Relaxed structures: Ge7C

Biaxial strain was applied to Ge7C in the (0001) plane. Positive strain is tensile. The atoms and the rest of the lattice relaxed, so that the only stress is the imposed one.

Ge7C (P3m1), relaxed in r2SCAN (VASP):
{"group": "P3m1", "cell": {"a": 3.826, "c": 12.69}, "sites": [["C", "1a", 0, 0, 0.7146], ["Ge", "1a", 0, 0, 0.0252], ["Ge", "1a", 0, 0, 0.2182], ["Ge", "1a", 0, 0, 0.5558], ["Ge", "1c", "2/3", "1/3", 0.2899], ["Ge", "1c", "2/3", "1/3", 0.4819], ["Ge", "1c", "2/3", "1/3", 0.76], ["Ge", "1c", "2/3", "1/3", 0.9545]]}

Ge7C (P3m1), -1.6% biaxial strain in the (0001) plane, relaxed in r2SCAN (VASP):
{"group": "P3m1", "cell": {"a": 3.765, "c": 12.746}, "sites": [["C", "1a", 0, 0, 0.7147], ["Ge", "1a", 0, 0, 0.0259], ["Ge", "1a", 0, 0, 0.2173], ["Ge", "1a", 0, 0, 0.5569], ["Ge", "1c", "2/3", "1/3", 0.2909], ["Ge", "1c", "2/3", "1/3", 0.4814], ["Ge", "1c", "2/3", "1/3", 0.7598], ["Ge", "1c", "2/3", "1/3", 0.953]]}

Ge7C (P3m1), -1.6% biaxial strain in the (0001) plane, relaxed in PBEsol (GPAW):
{"group": "P3m1", "cell": {"a": 3.761, "c": 12.792}, "sites": [["C", "1a", 0, 0, 0.7157], ["Ge", "1a", 0, 0, 0.0259], ["Ge", "1a", 0, 0, 0.2168], ["Ge", "1a", 0, 0, 0.5582], ["Ge", "1c", "2/3", "1/3", 0.2916], ["Ge", "1c", "2/3", "1/3", 0.4817], ["Ge", "1c", "2/3", "1/3", 0.7587], ["Ge", "1c", "2/3", "1/3", 0.9516]]}

Ge7C (P3m1), -0.8% biaxial strain in the (0001) plane, relaxed in r2SCAN (VASP):
{"group": "P3m1", "cell": {"a": 3.795, "c": 12.715}, "sites": [["C", "1a", 0, 0, 0.7147], ["Ge", "1a", 0, 0, 0.0255], ["Ge", "1a", 0, 0, 0.2178], ["Ge", "1a", 0, 0, 0.5563], ["Ge", "1c", "2/3", "1/3", 0.2904], ["Ge", "1c", "2/3", "1/3", 0.4816], ["Ge", "1c", "2/3", "1/3", 0.7599], ["Ge", "1c", "2/3", "1/3", 0.9538]]}

Ge7C (P3m1), -0.8% biaxial strain in the (0001) plane, relaxed in PBEsol (GPAW):
{"group": "P3m1", "cell": {"a": 3.792, "c": 12.754}, "sites": [["C", "1a", 0, 0, 0.7156], ["Ge", "1a", 0, 0, 0.0254], ["Ge", "1a", 0, 0, 0.2172], ["Ge", "1a", 0, 0, 0.5576], ["Ge", "1c", "2/3", "1/3", 0.291], ["Ge", "1c", "2/3", "1/3", 0.482], ["Ge", "1c", "2/3", "1/3", 0.7588], ["Ge", "1c", "2/3", "1/3", 0.9524]]}

Ge7C (P3m1), +0.8% biaxial strain in the (0001) plane, relaxed in r2SCAN (VASP):
{"group": "P3m1", "cell": {"a": 3.856, "c": 12.664}, "sites": [["C", "1a", 0, 0, 0.7145], ["Ge", "1a", 0, 0, 0.0249], ["Ge", "1a", 0, 0, 0.2187], ["Ge", "1a", 0, 0, 0.5554], ["Ge", "1c", "2/3", "1/3", 0.2895], ["Ge", "1c", "2/3", "1/3", 0.4821], ["Ge", "1c", "2/3", "1/3", 0.76], ["Ge", "1c", "2/3", "1/3", 0.955]]}

Ge7C (P3m1), +0.8% biaxial strain in the (0001) plane, relaxed in PBEsol (GPAW):
{"group": "P3m1", "cell": {"a": 3.853, "c": 12.684}, "sites": [["C", "1a", 0, 0, 0.7155], ["Ge", "1a", 0, 0, 0.0246], ["Ge", "1a", 0, 0, 0.2181], ["Ge", "1a", 0, 0, 0.5566], ["Ge", "1c", "2/3", "1/3", 0.2899], ["Ge", "1c", "2/3", "1/3", 0.4825], ["Ge", "1c", "2/3", "1/3", 0.759], ["Ge", "1c", "2/3", "1/3", 0.9538]]}

Ge7C (P3m1), +1.6% biaxial strain in the (0001) plane, relaxed in r2SCAN (VASP):
{"group": "P3m1", "cell": {"a": 3.887, "c": 12.639}, "sites": [["C", "1a", 0, 0, 0.7144], ["Ge", "1a", 0, 0, 0.0246], ["Ge", "1a", 0, 0, 0.2191], ["Ge", "1a", 0, 0, 0.555], ["Ge", "1c", "2/3", "1/3", 0.2891], ["Ge", "1c", "2/3", "1/3", 0.4824], ["Ge", "1c", "2/3", "1/3", 0.76], ["Ge", "1c", "2/3", "1/3", 0.9555]]}

Ge7C (P3m1), +1.6% biaxial strain in the (0001) plane, relaxed in PBEsol (GPAW):
{"group": "P3m1", "cell": {"a": 3.883, "c": 12.654}, "sites": [["C", "1a", 0, 0, 0.7155], ["Ge", "1a", 0, 0, 0.0242], ["Ge", "1a", 0, 0, 0.2185], ["Ge", "1a", 0, 0, 0.5561], ["Ge", "1c", "2/3", "1/3", 0.2894], ["Ge", "1c", "2/3", "1/3", 0.4828], ["Ge", "1c", "2/3", "1/3", 0.759], ["Ge", "1c", "2/3", "1/3", 0.9545]]}

Ge7C (P3m1), +1.6% biaxial strain in the (0001) plane, other dimensions held, relaxed in r2SCAN (VASP):
{"group": "P3m1", "cell": {"a": 3.887, "c": 12.689}, "sites": [["C", "1a", 0, 0, 0.7142], ["Ge", "1a", 0, 0, 0.0247], ["Ge", "1a", 0, 0, 0.219], ["Ge", "1a", 0, 0, 0.5551], ["Ge", "1c", "2/3", "1/3", 0.2892], ["Ge", "1c", "2/3", "1/3", 0.4823], ["Ge", "1c", "2/3", "1/3", 0.76], ["Ge", "1c", "2/3", "1/3", 0.9554]]}

Ge7C (P3m1), +1.6% biaxial strain in the (0001) plane, other dimensions held, relaxed in PBEsol (GPAW):
{"group": "P3m1", "cell": {"a": 3.883, "c": 12.718}, "sites": [["C", "1a", 0, 0, 0.7152], ["Ge", "1a", 0, 0, 0.0244], ["Ge", "1a", 0, 0, 0.2184], ["Ge", "1a", 0, 0, 0.5563], ["Ge", "1c", "2/3", "1/3", 0.2896], ["Ge", "1c", "2/3", "1/3", 0.4827], ["Ge", "1c", "2/3", "1/3", 0.759], ["Ge", "1c", "2/3", "1/3", 0.9543]]}
